Relaxed structures: Sr3GeO5

In Sr3GeO5, every Sr atom was replaced by Ca or Ba. Each began in the structure of Sr3GeO5, and the atoms and the lattice relaxed within its symmetry.

Sr3GeO5 (P-43m), relaxed in BLYP (our DFT code):
{"group": "P-43m", "cell": {"a": 5.402}, "sites": [["Ge", "1a", 0, 0, 0], ["O", "1b", 0.5, 0.5, 0.5], ["O", "4e", 0.1911, 0.1911, 0.1911], ["Sr", "3c", 0, 0.5, 0.5]]}

Sr3GeO5 (P-43m), relaxed in r2SCAN+rVV10 (VASP):
{"group": "P-43m", "cell": {"a": 5.293}, "sites": [["Ge", "1a", 0, 0, 0], ["O", "1b", 0.5, 0.5, 0.5], ["O", "4e", 0.1915, 0.1915, 0.1915], ["Sr", "3c", 0, 0.5, 0.5]]}

Sr3GeO5 (P-43m), relaxed in MS1 (VASP):
{"group": "P-43m", "cell": {"a": 5.327}, "sites": [["Ge", "1a", 0, 0, 0], ["O", "1b", 0.5, 0.5, 0.5], ["O", "4e", 0.1905, 0.1905, 0.1905], ["Sr", "3c", 0, 0.5, 0.5]]}

Ca3GeO5 (P-43m), relaxed in r2SCAN (our DFT code):
{"group": "P-43m", "cell": {"a": 5.053}, "sites": [["Ca", "3c", 0, 0.5, 0.5], ["Ge", "1a", 0, 0, 0], ["O", "1b", 0.5, 0.5, 0.5], ["O", "4e", 0.1992, 0.1992, 0.1992]]}

Ca3GeO5 (P-43m), relaxed in BLYP (our DFT code):
{"group": "P-43m", "cell": {"a": 5.142}, "sites": [["Ca", "3c", 0, 0.5, 0.5], ["Ge", "1a", 0, 0, 0], ["O", "1b", 0.5, 0.5, 0.5], ["O", "4e", 0.1995, 0.1995, 0.1995]]}

Ca3GeO5 (P-43m), relaxed in r2SCAN+rVV10 (VASP):
{"group": "P-43m", "cell": {"a": 5.049}, "sites": [["Ca", "3c", 0, 0.5, 0.5], ["Ge", "1a", 0, 0, 0], ["O", "1b", 0.5, 0.5, 0.5], ["O", "4e", 0.1996, 0.1996, 0.1996]]}

Ca3GeO5 (P-43m), relaxed in MS1 (VASP):
{"group": "P-43m", "cell": {"a": 5.098}, "sites": [["Ca", "3c", 0, 0.5, 0.5], ["Ge", "1a", 0, 0, 0], ["O", "1b", 0.5, 0.5, 0.5], ["O", "4e", 0.198, 0.198, 0.198]]}

Ba3GeO5 (P-43m), relaxed in BLYP (our DFT code):
{"group": "P-43m", "cell": {"a": 5.683}, "sites": [["Ba", "3c", 0, 0.5, 0.5], ["Ge", "1a", 0, 0, 0], ["O", "1b", 0.5, 0.5, 0.5], ["O", "4e", 0.1827, 0.1827, 0.1827]]}

Ba3GeO5 (P-43m), relaxed in r2SCAN+rVV10 (VASP):
{"group": "P-43m", "cell": {"a": 5.545}, "sites": [["Ba", "3c", 0, 0.5, 0.5], ["Ge", "1a", 0, 0, 0], ["O", "1b", 0.5, 0.5, 0.5], ["O", "4e", 0.1837, 0.1837, 0.1837]]}

Ba3GeO5 (P-43m), relaxed in MS1 (VASP):
{"group": "P-43m", "cell": {"a": 5.582}, "sites": [["Ba", "3c", 0, 0.5, 0.5], ["Ge", "1a", 0, 0, 0], ["O", "1b", 0.5, 0.5, 0.5], ["O", "4e", 0.1828, 0.1828, 0.1828]]}

Ca3GeO5 (P-43m), held on the lattice of Sr3GeO5, relaxed in r2SCAN (our DFT code):
{"group": "P-43m", "cell": {"a": 5.303}, "sites": [["Ca", "3c", 0, 0.5, 0.5], ["Ge", "1a", 0, 0, 0], ["O", "1b", 0.5, 0.5, 0.5], ["O", "4e", 0.1937, 0.1937, 0.1937]]}

Ca3GeO5 (P-43m), held on the lattice of Sr3GeO5, relaxed in BLYP (our DFT code):
{"group": "P-43m", "cell": {"a": 5.402}, "sites": [["Ca", "3c", 0, 0.5, 0.5], ["Ge", "1a", 0, 0, 0], ["O", "1b", 0.5, 0.5, 0.5], ["O", "4e", 0.1941, 0.1941, 0.1941]]}

Ca3GeO5 (P-43m), held on the lattice of Sr3GeO5, relaxed in r2SCAN+rVV10 (VASP):
{"group": "P-43m", "cell": {"a": 5.293}, "sites": [["Ca", "3c", 0, 0.5, 0.5], ["Ge", "1a", 0, 0, 0], ["O", "1b", 0.5, 0.5, 0.5], ["O", "4e", 0.1944, 0.1944, 0.1944]]}

Ca3GeO5 (P-43m), held on the lattice of Sr3GeO5, relaxed in MS1 (VASP):
{"group": "P-43m", "cell": {"a": 5.327}, "sites": [["Ca", "3c", 0, 0.5, 0.5], ["Ge", "1a", 0, 0, 0], ["O", "1b", 0.5, 0.5, 0.5], ["O", "4e", 0.1931, 0.1931, 0.1931]]}
